Relaxed structures: Sn4S7Se

A uniaxial stress strained Sn4S7Se along [1-100]. Positive strain is tensile. Indices refer to the conventional cell of the ordered crystal (R3m). On the cubic axes of the simpler crystal in which S and Se aren't told apart, [1-100] is of the type <211>. The atoms and the rest of the lattice relaxed, so that the only stress is the imposed one.

Sn4S7Se (R3m), -0.75% uniaxial strain along [1-100], relaxed in PBE (VASP):
{"group": "Cm", "cell": {"a": 12.894, "b": 7.55, "c": 7.47, "beta": 125.14}, "sites": [["S", "2a", 0.3706, 0.5, 0.6133], ["S", "2a", 0.3769, 0, 0.6212], ["S", "2a", 0.3774, 0, 0.1373], ["S", "4b", 0.1209, 0.2591, 0.6227], ["S", "4b", 0.1277, 0.2597, 0.1294], ["Se", "2a", 0.3806, 0.5, 0.1214], ["Sn", "2a", 0.1234, 0.5, 0.8738], ["Sn", "2a", 0.1242, 0.5, 0.376], ["Sn", "4b", 0.3748, 0.2486, 0.3764]]}

Sn4S7Se (R3m), +0.75% uniaxial strain along [1-100], relaxed in PBE (VASP):
{"group": "Cm", "cell": {"a": 12.917, "b": 7.517, "c": 7.474, "beta": 124.28}, "sites": [["S", "2a", 0.3683, 0.5, 0.6109], ["S", "2a", 0.3782, 0, 0.6236], ["S", "2a", 0.3797, 0, 0.14], ["S", "4b", 0.1191, 0.2581, 0.6203], ["S", "4b", 0.1296, 0.2588, 0.1317], ["Se", "2a", 0.3792, 0.5, 0.1188], ["Sn", "2a", 0.1235, 0.5, 0.8737], ["Sn", "2a", 0.1241, 0.5, 0.3758], ["Sn", "4b", 0.3749, 0.2486, 0.3767]]}

Sn4S7Se (R3m), +1.5% uniaxial strain along [1-100], relaxed in PBE (VASP):
{"group": "Cm", "cell": {"a": 12.928, "b": 7.502, "c": 7.475, "beta": 123.84}, "sites": [["S", "2a", 0.3671, 0.5, 0.6098], ["S", "2a", 0.3787, 0, 0.6246], ["S", "2a", 0.3808, 0, 0.1412], ["S", "4b", 0.1182, 0.2577, 0.6191], ["S", "4b", 0.1304, 0.2584, 0.1328], ["Se", "2a", 0.3786, 0.5, 0.1177], ["Sn", "2a", 0.1235, 0.5, 0.8736], ["Sn", "2a", 0.124, 0.5, 0.3756], ["Sn", "4b", 0.375, 0.2486, 0.3768]]}

Sn4S7Se (R3m), +1.5% uniaxial strain along [1-100], other dimensions held, relaxed in PBE (VASP):
{"group": "Cm", "cell": {"a": 12.927, "b": 7.533, "c": 7.51, "beta": 124.03}, "sites": [["S", "2a", 0.3675, 0.5, 0.6089], ["S", "2a", 0.3784, 0, 0.623], ["S", "2a", 0.3804, 0, 0.1421], ["S", "4b", 0.1186, 0.2589, 0.6194], ["S", "4b", 0.1301, 0.2596, 0.1325], ["Se", "2a", 0.379, 0.5, 0.1194], ["Sn", "2a", 0.1235, 0.5, 0.8735], ["Sn", "2a", 0.1241, 0.5, 0.3757], ["Sn", "4b", 0.375, 0.2486, 0.3768]]}
